Relaxed structures: LaCrO3

In LaCrO3, every Cr atom was replaced by Al, Mn or Ni. Each began in the structure of LaCrO3, and the atoms and the lattice relaxed within its symmetry.

LaAlO3 (Pm-3m), unstable to distortion according to a learned potential, relaxed in PBEsol (GPAW):
{"group": "Pm-3m", "cell": {"a": 3.781}, "sites": [["Al", "1a", 0, 0, 0], ["La", "1b", 0.5, 0.5, 0.5], ["O", "3d", 0, 0, 0.5]]}

LaMnO3 (Pm-3m), spin-polarized, unstable to distortion according to a learned potential, relaxed in PBEsol (GPAW):
{"group": "Pm-3m", "cell": {"a": 3.85}, "sites": [["La", "1b", 0.5, 0.5, 0.5], ["Mn", "1a", 0, 0, 0], ["O", "3d", 0, 0, 0.5]]}

LaNiO3 (Pm-3m), unstable to distortion according to a learned potential, relaxed in PBEsol (GPAW):
{"group": "Pm-3m", "cell": {"a": 3.785}, "sites": [["La", "1b", 0.5, 0.5, 0.5], ["Ni", "1a", 0, 0, 0], ["O", "3d", 0, 0, 0.5]]}

LaAlO3 (Pm-3m), held on the lattice of LaCrO3, relaxed in PBEsol (GPAW):
{"group": "Pm-3m", "cell": {"a": 3.851}, "sites": [["Al", "1a", 0, 0, 0], ["La", "1b", 0.5, 0.5, 0.5], ["O", "3d", 0, 0, 0.5]]}
